Computed properties of BAl6Sb6As (R3m)

BAl6Sb6As was built from GaAl6P6As (R3m; itself made from AlP by substitution) by replacing Ga by B, then replacing P by Sb.

We optimised the atoms and lattice with plane-wave r2SCAN in our DFT code, keeping the symmetry. For comparison we relaxed it with the hybrid HSE06 (our DFT code) and PBEsol (our DFT code).

Computing times, on virtual CPUs of a shared AMD EPYC server
Method | k-points | One run
r2SCAN (our DFT code) | 7×7×7 | 2.3 min on 2 CPUs
PBEsol (our DFT code) | 7×7×7 | 2.4 min on 1 CPU
TASK (VASP) | 7×7×7 | not given
r2SCAN+SOC (our DFT code) | 7×7×7 | 2.6 min on 16 CPUs
B3LYP (our DFT code) | 4×4×4 | 85 s on 4 CPUs
HSE06 (our DFT code) | 7×7×7 | 87 s on 16 CPUs
One run is the wall time to compute the 14-atom cell from scratch, at fixed geometry with those k-points, plus any analysis of its bands, orbitals and charges, which differs between methods. Semilocal runs correct the energies, forces and stresses of B3LYP (our DFT code) for a coarse k-mesh, and a single run's time leaves them out.

Spin-orbit coupling is left out of the properties listed below, though the crystal holds Sb.

data_BAl6Sb6As
_symmetry_space_group_name_H-M 'R3m'
_symmetry_Int_Tables_number 160
_cell_length_a 4.231
_cell_length_b 4.231
_cell_length_c 73.002
_cell_angle_alpha 90
_cell_angle_beta 90
_cell_angle_gamma 120
loop_
_atom_site_label
_atom_site_fract_x
_atom_site_fract_y
_atom_site_fract_z
Al1 0 0 0.0022
Al2 0 0 0.4263
Al3 0 0 0.1426
Al4 0 0 0.859
Al5 0 0 0.5695
Al6 0 0 0.2858
Sb1 0 0 0.6821
Sb2 0 0 0.3896
Sb3 0 0 0.1061
Sb4 0 0 0.8225
Sb5 0 0 0.2494
Sb6 0 0 0.9657
B1 0 0 0.7135
As1 0 0 0.5357

B has 4 Sb at 2.29 to 2.54 Å.

Band gap (eV): r2SCAN gives 0.00, HSE06 gives 0.27, PBEsol gives 0.00
Formation energy (eV/atom): r2SCAN gives −0.138, HSE06 gives −0.147, PBEsol gives −0.001
Volume per atom (Å³): r2SCAN gives 26.95, HSE06 gives 26.79, PBEsol gives 26.65
Highest TO phonon at Γ (cm⁻¹): r2SCAN gives 535, PBEsol gives 536

It has no band gap in r2SCAN. The hybrid B3LYP in our DFT code disagrees on the band gap, giving 0.73 eV.

At 0 K, r2SCAN finds no imaginary vibration at the zone centre.